Trigonal ZrTaW2Mo4 from first principles

ZrTaW2Mo4 was modelled from TiTaW2Mo4 (R-3m; itself made from TiWMo2 by substitution) by replacing Ti by Zr.

PBEsol: plane-wave DFT (VASP), gave the structure
PET-OMat-S: machine-learned potential, relaxed for itself

Computing times, on virtual CPUs of a shared server
Method | k-points | One run
PBEsol (VASP) | 9×9×9 | 3.4 min on 2 CPUs
PET-OMat-S | n/a | under 1 s on 1 CPU
One run is the wall time to compute the 8-atom cell from scratch, at fixed geometry with those k-points, plus any analysis of its bands, orbitals and charges, which differs between methods.

The density of states is a broadened average over interpolated bands, and can be 20% or more from the value at the Fermi level itself.

The crystal is trigonal (R-3m). Its primitive cell in fractional coordinates:
a, b, c = 4.506, 4.506, 7.815 Å; α, β, γ = 90°, 106.76°, 120°
Zr 0 0.5 0.5
Mo 0.7527 0.8764 0.629
Mo 0.2473 0.1236 0.371
Mo 0.7476 0.3738 0.1214
Mo 0.2524 0.6262 0.8786
Ta 0 0 0
W 0.502 0.251 0.7531
W 0.498 0.749 0.2469

Property | Method and value
Formation energy (eV/atom) | PBEsol gives −0.086, PET-OMat-S gives −0.077
Volume per atom (Å³) | PBEsol gives 16.20, PET-OMat-S gives 16.68
Bulk modulus (GPa) | PET-OMat-S gives 227
Density of states at E_F (states/eV per atom) | PBEsol gives 0.63

It has no band gap in PBEsol.

At 0 K, PET-OMat-S finds no imaginary vibration in a supercell of 64 atoms.